Computed properties of HgPbO3 (C2/m)

HgPbO3 was built from HgGeO3 (C2/m; itself made from Al2O3 by substitution) by replacing Ge by Si, then replacing Si by Pb.

How was it computed?
VASP relaxed the cell in PBE+D3(BJ), with PBE PAW potentials (O, Hg, Pb_d), a 520 eV cutoff, Gaussian smearing of 0.02 eV.

Computing times, on virtual CPUs of a shared server
Method | k-points | One run
PBE+D3(BJ) (VASP) | 9×5×9 | 5.3 min on 2 CPUs
revTPSS (VASP) | 9×5×9 | 5.3 min on 4 CPUs
One run is the wall time to compute the 10-atom cell from scratch, at fixed geometry with those k-points, plus any analysis of its bands, orbitals and charges, which differs between methods.

The cell's proportions changed by 32% as it relaxed. A machine-learned potential finds that this structure, once disturbed, distorts and gains at least 42 meV per atom.

Where are the atoms?
data_HgPbO3
_symmetry_space_group_name_H-M 'C2/m'
_symmetry_Int_Tables_number 12
_cell_length_a 15.032
_cell_length_b 3.395
_cell_length_c 6.303
_cell_angle_alpha 90
_cell_angle_beta 92.37
_cell_angle_gamma 90
loop_
_atom_site_label
_atom_site_fract_x
_atom_site_fract_y
_atom_site_fract_z
O1 0.9106 0 0.0638
O2 0.5842 0 0.3714
O3 0.2521 0 0.1967
Pb1 0.6598 0 0.0931
Hg1 0.1026 0 0.6006

Hg has 3 O at 2.13 to 2.24 Å; Pb has 6 O at 2.13 to 2.30 Å.

What does the calculation predict?
Property | PBE+D3(BJ)
Formation energy (eV/atom) | −0.578
Volume per atom (Å³) | 16.07

It has no band gap in PBE+D3(BJ). Local-orbital PBEsol+D3 in the program SIESTA has no result, as it relaxes the crystal to another structure. The machine-learned potential MACE-MPA-0+D3(BJ) has no result, as it relaxes the crystal to another structure.